Relaxed structures: CsSbF4

In CsSbF4, one F atom in 16 (1-fold site) was replaced by O, Cl or Br. All runs used one cell of 24 atoms, in which the atoms and the lattice relaxed.

CsSbF4 (C2), relaxed in r2SCAN:
{"group": "C2", "cell": {"a": 8.091, "b": 4.978, "c": 6.868, "beta": 107.17}, "sites": [["Cs", "2a", 0, 0.9923, 0], ["F", "4c", 0.1153, 0.4691, 0.8081], ["F", "4c", 0.1565, 0.2569, 0.4632], ["Sb", "2b", 0, 0.5359, 0.5]]}

CsSbF4 (C2), relaxed in r2SCAN+D3(BJ):
{"group": "C2", "cell": {"a": 7.996, "b": 4.917, "c": 6.823, "beta": 106.19}, "sites": [["Cs", "2a", 0, 0.9911, 0], ["F", "4c", 0.1168, 0.4697, 0.8072], ["F", "4c", 0.1565, 0.2553, 0.4584], ["Sb", "2b", 0, 0.5392, 0.5]]}

O substituting for F (1-fold site) in CsSbF4 (C2), 1 in 16, spin-polarized, relaxed in r2SCAN:
24
Lattice="2.7274 4.6569 -6.4069 -2.3165 4.9694 6.7679 5.8314 0.4748 6.2856" pbc="T T T"
Cs 2.593 4.775 -5.868
Sb 1.395 2.373 -2.935
F 5.903 4.963 -1.261
F 1.068 7.391 -0.955
F 1.476 2.206 -0.87
Cs 0.232 4.618 0.383
F 3.2 4.951 0.847
F 4.715 3.774 2.677
F 2.013 3.87 2.943
Sb 3.41 5.212 2.909
F -0.156 2 3.278
Sb 6.586 7.91 3.357
O 4.681 8.343 3.546
F 6.045 6.071 3.558
F 1.968 8.938 3.627
F 0.621 6.155 3.887
F 3.582 4.784 4.912
Cs 1.452 2.827 5.807
Cs 2.201 7.429 6.468
F 3.744 2.96 7.787
F 0.614 4.869 7.818
F 4.802 7.287 8.134
Sb 0.883 5.327 9.832
F 3.714 6.292 10.345

O substituting for F (1-fold site) in CsSbF4 (C2), 1 in 16, spin-polarized, relaxed in PBEsol:
24
Lattice="2.722 4.7344 -6.5666 -2.3796 4.8372 6.7515 5.7347 0.3198 6.2875" pbc="T T T"
Cs 2.644 4.873 -6.007
Sb 1.335 2.43 -3.102
F 2.561 6.586 -3.144
F 5.889 4.902 -1.401
F 1.34 2.225 -1.025
F 0.968 7.366 -1.047
Cs 0.203 4.628 0.338
F 3.16 4.924 0.857
F 4.578 3.567 2.723
F 1.89 3.74 2.929
Sb 3.311 5.077 2.951
Sb 6.477 7.729 3.233
O 4.538 8.14 3.266
F 5.898 5.874 3.372
F 1.858 8.84 3.385
F 0.573 6.149 3.688
F 3.442 4.665 4.98
Cs 1.424 2.651 5.912
Cs 2.018 7.328 6.347
F 3.79 2.783 7.789
F 0.563 4.836 7.751
F 4.632 7.2 7.902
Sb 0.821 5.118 9.819
F 3.608 5.938 10.043

O substituting for F (1-fold site) in CsSbF4 (C2), 1 in 16, spin-polarized, relaxed in r2SCAN+D3(BJ):
24
Lattice="2.7199 4.5145 -6.3624 -2.2732 4.9062 6.8011 5.7791 0.5394 6.2841" pbc="T T T"
Sb 1.425 2.279 -2.874
F 5.802 4.905 -1.201
F 1.098 7.224 -0.903
F 1.501 2.111 -0.812
Cs 0.272 4.493 0.415
Cs 8.288 5.165 0.478
F 3.219 4.891 0.825
F 4.768 3.74 2.625
F 2.076 3.791 2.917
Sb 3.446 5.16 2.882
F -0.13 2.052 3.232
Sb 6.538 7.839 3.414
F 6.053 5.981 3.585
O 4.631 8.211 3.674
F 1.916 8.765 3.744
F 0.657 5.947 4.005
F 3.643 4.714 4.877
Cs 1.419 2.916 5.782
Cs 2.25 7.276 6.544
F 3.655 3.058 7.797
F 0.561 4.812 7.885
F 4.827 7.165 8.233
Sb 0.821 5.322 9.884
F 3.684 6.239 10.447

O substituting for F (1-fold site) in CsSbF4 (C2), 1 in 16, spin-polarized, relaxed in HSE06:
24
Lattice="2.8019 4.9178 -6.5151 -2.3985 5.1058 6.771 5.9252 0.4166 6.3023" pbc="T T T"
Cs 2.798 5.095 -6.029
F 2.601 6.908 -3.114
Sb 1.35 2.49 -3.048
F 6.143 5.08 -1.4
F 1.048 7.755 -1.052
F 1.464 2.433 -0.977
Cs 0.208 4.869 0.307
F 3.194 5.193 0.887
F 4.668 3.907 2.69
F 1.952 4.064 2.955
Sb 3.391 5.351 2.958
Sb 6.712 8.108 3.276
O 4.822 8.613 3.334
F 6.128 6.302 3.541
F 2.108 9.285 3.469
F 0.569 6.532 3.788
F 3.557 4.878 4.948
Cs 1.518 2.788 5.876
Cs 2.133 7.804 6.415
F 3.877 2.833 7.831
F 0.669 4.995 7.777
F 4.743 7.415 8.07
Sb 0.979 5.349 9.806
F 3.775 6.447 10.334

Cl substituting for F (1-fold site) in CsSbF4 (C2), 1 in 16, relaxed in r2SCAN:
24
Lattice="2.3437 4.9417 -6.4356 -2.3077 5.2599 6.6858 5.9401 0.1856 6.4577" pbc="T T T"
F 3.608 4.091 -2.707
F 1.398 2.288 -1.36
F 1.829 7.156 -1.395
F 5.122 5.285 -0.912
F 2.475 4.514 1.494
F 0.572 1.577 2.646
Sb -0.889 2.798 3.118
Sb 7.149 2.778 3.071
F 6.19 6.395 3.174
F 0.353 6.558 3.191
Sb 2.725 0.393 3.436
F 4.276 3.907 3.416
Sb 2.873 5.257 3.36
F 1.538 3.942 3.879
Cl 4.29 8.678 3.918
F 3.103 5.295 5.418
Cs 6.001 5.276 6.219
Cs 5.831 0.275 6.381
Cs 1.808 7.769 6.721
Cs 1.811 2.881 6.784
F 4.712 2.828 7.525
F 4.728 7.67 7.717
F 0.243 5.056 8.151
F 3.527 6.616 9.884

Cl substituting for F (1-fold site) in CsSbF4 (C2), 1 in 16, relaxed in PBEsol:
24
Lattice="2.2991 4.9908 -6.5579 -2.2861 5.2151 6.7302 5.8026 0.1219 6.5211" pbc="T T T"
F 3.536 4.023 -2.841
F 1.381 2.227 -1.395
F 1.749 7.106 -1.415
F 5.034 5.338 -1.068
Cs 4.03 2.615 -0.04
F 2.466 4.583 1.486
F 0.606 1.497 2.712
Sb 6.972 2.739 3.101
F 6.043 6.252 3.119
F 0.32 6.502 3.093
Sb -0.895 2.716 3.205
Sb 2.683 0.317 3.386
Sb 2.792 5.264 3.406
F 4.197 3.897 3.498
Cl 4.228 8.583 3.839
F 1.45 3.911 3.88
F 2.97 5.318 5.488
Cs 5.809 5.274 6.381
Cs 5.661 0.242 6.457
Cs 1.781 2.838 6.792
F 4.622 2.795 7.643
F 4.563 7.753 7.747
F 0.207 4.932 8.139
F 3.356 6.516 9.877

Cl substituting for F (1-fold site) in CsSbF4 (C2), 1 in 16, relaxed in r2SCAN+D3(BJ):
24
Lattice="2.2711 4.8727 -6.3834 -2.2353 5.2173 6.6556 5.8778 0.1975 6.4607" pbc="T T T"
F 3.491 4.078 -2.635
F 1.741 7.154 -1.382
F 1.361 2.26 -1.333
F 5.024 5.227 -0.835
Cs 4.047 7.73 0.397
F 2.452 4.486 1.499
F 0.599 1.602 2.62
Sb -0.881 2.814 3.06
Sb 7.046 2.751 3.103
F 6.102 6.322 3.189
F 0.417 6.508 3.2
F 4.241 3.82 3.418
Sb 2.874 5.213 3.366
Sb 2.702 0.427 3.462
F 1.519 3.919 3.883
Cl 4.223 8.563 3.969
F 3.094 5.237 5.424
Cs 5.967 5.219 6.207
Cs 5.782 0.24 6.388
Cs 1.806 7.668 6.73
F 4.663 2.8 7.474
F 4.703 7.564 7.725
F 0.299 5.045 8.147
F 3.533 6.511 9.898

Cl substituting for F (1-fold site) in CsSbF4 (C2), 1 in 16, relaxed in HSE06:
24
Lattice="2.3141 5.2434 -6.5659 -2.3503 5.4242 6.6746 6.0369 0.0599 6.5458" pbc="T T T"
Sb 5.092 5.475 -3.161
F 3.615 4.296 -2.753
F 1.549 2.105 -1.472
F 1.79 7.384 -1.446
F 5.217 5.562 -1.084
Cs 4.172 2.728 -0.013
F 2.496 4.699 1.482
F 0.562 1.598 2.713
F 0.297 6.864 2.87
Sb -0.904 2.781 3.213
F 6.222 6.585 3.169
Sb -1.135 8.111 3.266
F 4.248 4.039 3.407
Sb 2.892 5.417 3.357
Cl 4.27 9.016 3.772
F 1.506 4.167 3.878
F 3.155 5.478 5.411
Cs 5.887 0.2 6.506
Cs 6 5.525 6.465
Cs 1.905 2.942 6.729
F 4.813 2.829 7.702
F 4.671 8.096 7.75
F 0.154 4.976 8.157
F 3.571 6.768 9.823

Br substituting for F (1-fold site) in CsSbF4 (C2), 1 in 16, relaxed in r2SCAN:
24
Lattice="2.6057 4.8235 -6.4503 -2.4424 5.3096 6.8596 5.8977 0.3647 6.379" pbc="T T T"
F 3.851 4.027 -2.836
F 2.147 6.941 -1.43
F 1.374 2.365 -1.292
F 5.257 5.295 -0.994
Cs 4.174 2.552 -0.013
F 2.477 4.485 1.533
F 0.643 1.647 2.596
Sb 7.181 2.902 3.034
F 6.511 6.427 3.001
Sb -0.853 2.815 3.149
Sb 2.689 0.477 3.368
Sb 2.783 5.332 3.378
F 4.327 4.149 3.486
F 0.251 6.504 3.592
F 1.581 3.9 3.921
Br 4.513 8.567 4.114
F 2.991 5.439 5.429
Cs 5.975 5.474 6.101
Cs 5.746 0.532 6.379
Cs 1.76 2.995 6.831
F 4.693 3.116 7.47
F 4.718 7.716 7.885
F 0.136 5.164 8.254
F 3.37 6.847 10.046

Br substituting for F (1-fold site) in CsSbF4 (C2), 1 in 16, relaxed in PBEsol:
24
Lattice="2.6816 4.842 -6.7364 -2.6203 5.0792 6.9332 5.7438 0.1664 6.381" pbc="T T T"
Sb 5.347 5.009 -3.479
F 2.105 6.512 -1.668
F 1.492 2.074 -1.495
F 5.343 5.154 -1.382
Cs 4.06 2.742 -0.01
F 2.483 4.72 1.569
F 6.476 5.969 2.477
F 0.698 1.348 2.655
Sb 7.06 2.771 2.894
Sb -0.848 2.528 3.224
F -0.158 6.109 3.15
Sb 2.497 5.342 3.551
F 4.187 4.367 3.684
Br 4.537 8.113 3.81
F 1.356 8.741 3.849
F 1.492 3.668 3.888
F 2.607 5.332 5.645
Cs 5.573 0.346 6.339
Cs 5.642 5.409 6.292
Cs 1.685 2.689 6.823
F 4.703 2.932 7.521
F 4.336 7.777 7.735
F -0.174 4.539 8.258
F 2.845 6.713 9.78

Br substituting for F (1-fold site) in CsSbF4 (C2), 1 in 16, relaxed in r2SCAN+D3(BJ):
24
Lattice="2.5897 4.7194 -6.4143 -2.4105 5.243 6.8641 5.8263 0.3953 6.358" pbc="T T T"
F 3.809 3.953 -2.816
F 2.138 6.827 -1.428
F 1.353 2.323 -1.269
F 5.194 5.212 -0.96
Cs 4.13 2.496 0.013
F 2.465 4.436 1.54
F 0.646 1.646 2.559
Sb 7.099 2.889 3.038
F 6.442 6.328 2.989
Sb -0.858 2.808 3.121
Sb 2.655 0.522 3.366
Sb 2.767 5.274 3.392
F 4.309 4.083 3.5
F 0.274 6.392 3.641
F 1.573 3.83 3.922
Br 4.487 8.429 4.157
F 2.958 5.367 5.443
Cs 5.921 5.426 6.097
Cs 5.669 0.533 6.367
Cs 1.701 2.961 6.844
F 4.61 3.116 7.426
F 4.697 7.625 7.893
F 0.154 5.138 8.257
F 3.332 6.753 10.041
